Relaxed structures: SnGeS2

Shear strain was applied to SnGeS2 between [001] and [010]. The strain is the decrease of the right angle between them, in hundredths of a radian. Indices refer to the conventional cell of the ordered crystal (Pmn21). Only the atoms relaxed in the strained cells.

SnGeS2 (Pmn21), +1.5% shear strain between [001] and [010], relaxed in rev-vdW-DF2 (VASP):
{"group": "Pm", "cell": {"a": 4.323, "b": 3.85, "c": 10.894, "beta": 90.86}, "sites": [["Ge", "1a", 0.1322, 0, 0.3785], ["Ge", "1b", 0.6369, 0.5, 0.6214], ["S", "1a", 0.0014, 0, 0.5968], ["S", "1a", 0.4755, 0, 0.1046], ["S", "1b", 0.4981, 0.5, 0.4028], ["S", "1b", 0.9721, 0.5, 0.8958], ["Sn", "1a", 0.3895, 0, 0.8624], ["Sn", "1b", 0.8943, 0.5, 0.1377]]}

SnGeS2 (Pmn21), +3% shear strain between [001] and [010], relaxed in rev-vdW-DF2 (VASP):
{"group": "Pm", "cell": {"a": 4.324, "b": 3.85, "c": 10.895, "beta": 91.72}, "sites": [["Ge", "1a", 0.1299, 0, 0.3784], ["Ge", "1b", 0.6393, 0.5, 0.6213], ["S", "1a", 0.0031, 0, 0.5966], ["S", "1a", 0.4771, 0, 0.1049], ["S", "1b", 0.4965, 0.5, 0.4026], ["S", "1b", 0.9702, 0.5, 0.8959], ["Sn", "1a", 0.3872, 0, 0.8626], ["Sn", "1b", 0.8968, 0.5, 0.1377]]}

SnGeS2 (Pmn21), +4.5% shear strain between [001] and [010], relaxed in rev-vdW-DF2 (VASP):
{"group": "Pm", "cell": {"a": 4.324, "b": 3.85, "c": 10.896, "beta": 92.58}, "sites": [["Ge", "1a", 0.1273, 0, 0.3784], ["Ge", "1b", 0.6415, 0.5, 0.6212], ["S", "1a", 0.0047, 0, 0.5965], ["S", "1a", 0.4788, 0, 0.1052], ["S", "1b", 0.4947, 0.5, 0.4023], ["S", "1b", 0.9684, 0.5, 0.8959], ["Sn", "1a", 0.3851, 0, 0.8629], ["Sn", "1b", 0.8996, 0.5, 0.1376]]}
